Relaxed structures: MgHg3S4

In MgHg3S4, every S atom was replaced by O, Se or Te. Each began in the structure of MgHg3S4, and the atoms and the lattice relaxed within its symmetry.

MgHg3O4 (Pm), relaxed in r2SCAN (VASP):
{"group": "Pm", "cell": {"a": 5.871, "b": 3.479, "c": 6.306, "beta": 90.16}, "sites": [["Hg", "1a", 0.9997, 0, 0.6454], ["Hg", "1b", 0.5093, 0.5, 0.8458], ["Hg", "1b", 0.9815, 0.5, 0.1728], ["Mg", "1a", 0.5014, 0, 0.3336], ["O", "1a", 0.169, 0, 0.3287], ["O", "1a", 0.614, 0, 0.6303], ["O", "1b", 0.1223, 0.5, 0.8442], ["O", "1b", 0.5988, 0.5, 0.1992]]}

MgHg3Se4 (Pm), relaxed in r2SCAN (VASP):
{"group": "Pm", "cell": {"a": 7.08, "b": 4.348, "c": 7.479, "beta": 90.02}, "sites": [["Hg", "1a", 0, 0, 0.3367], ["Hg", "1b", 0.5022, 0.5, 0.1651], ["Hg", "1b", 0.9948, 0.5, 0.8298], ["Mg", "1a", 0.502, 0, 0.6689], ["Se", "1a", 0.1369, 0, 0.6696], ["Se", "1a", 0.6212, 0, 0.3421], ["Se", "1b", 0.1223, 0.5, 0.1659], ["Se", "1b", 0.6165, 0.5, 0.822]]}

MgHg3Te4 (Pm), relaxed in r2SCAN (VASP):
{"group": "Pm", "cell": {"a": 7.584, "b": 4.637, "c": 7.986, "beta": 90.01}, "sites": [["Hg", "1a", 0.9986, 0, 0.3346], ["Hg", "1b", 0.4994, 0.5, 0.1658], ["Hg", "1b", 0.9975, 0.5, 0.8319], ["Mg", "1a", 0.5016, 0, 0.6684], ["Te", "1a", 0.1311, 0, 0.668], ["Te", "1a", 0.623, 0, 0.3368], ["Te", "1b", 0.1233, 0.5, 0.1667], ["Te", "1b", 0.6215, 0.5, 0.8278]]}

MgHg3Se4 (Pm), held on the lattice of MgHg3S4, relaxed in r2SCAN (VASP):
{"group": "Pm", "cell": {"a": 6.767, "b": 4.162, "c": 7.162, "beta": 90.04}, "sites": [["Hg", "1a", 0.9782, 0, 0.3966], ["Hg", "1b", 0.4967, 0.5, 0.096], ["Hg", "1b", 0.9919, 0.5, 0.8938], ["Mg", "1a", 0.4971, 0, 0.6209], ["Se", "1a", 0.1452, 0, 0.7154], ["Se", "1a", 0.6176, 0, 0.2936], ["Se", "1b", 0.1351, 0.5, 0.2191], ["Se", "1b", 0.6343, 0.5, 0.7645]]}

MgHg3Se4 (Pm), held on the lattice of MgHg3S4, relaxed in PBEsol (VASP):
{"group": "Pm", "cell": {"a": 6.716, "b": 4.141, "c": 7.111, "beta": 90.02}, "sites": [["Hg", "1a", 0.9782, 0, 0.401], ["Hg", "1b", 0.4969, 0.5, 0.0904], ["Hg", "1b", 0.9904, 0.5, 0.9007], ["Mg", "1a", 0.4934, 0, 0.6146], ["Se", "1a", 0.1421, 0, 0.7224], ["Se", "1a", 0.62, 0, 0.2862], ["Se", "1b", 0.1384, 0.5, 0.2259], ["Se", "1b", 0.6368, 0.5, 0.7588]]}
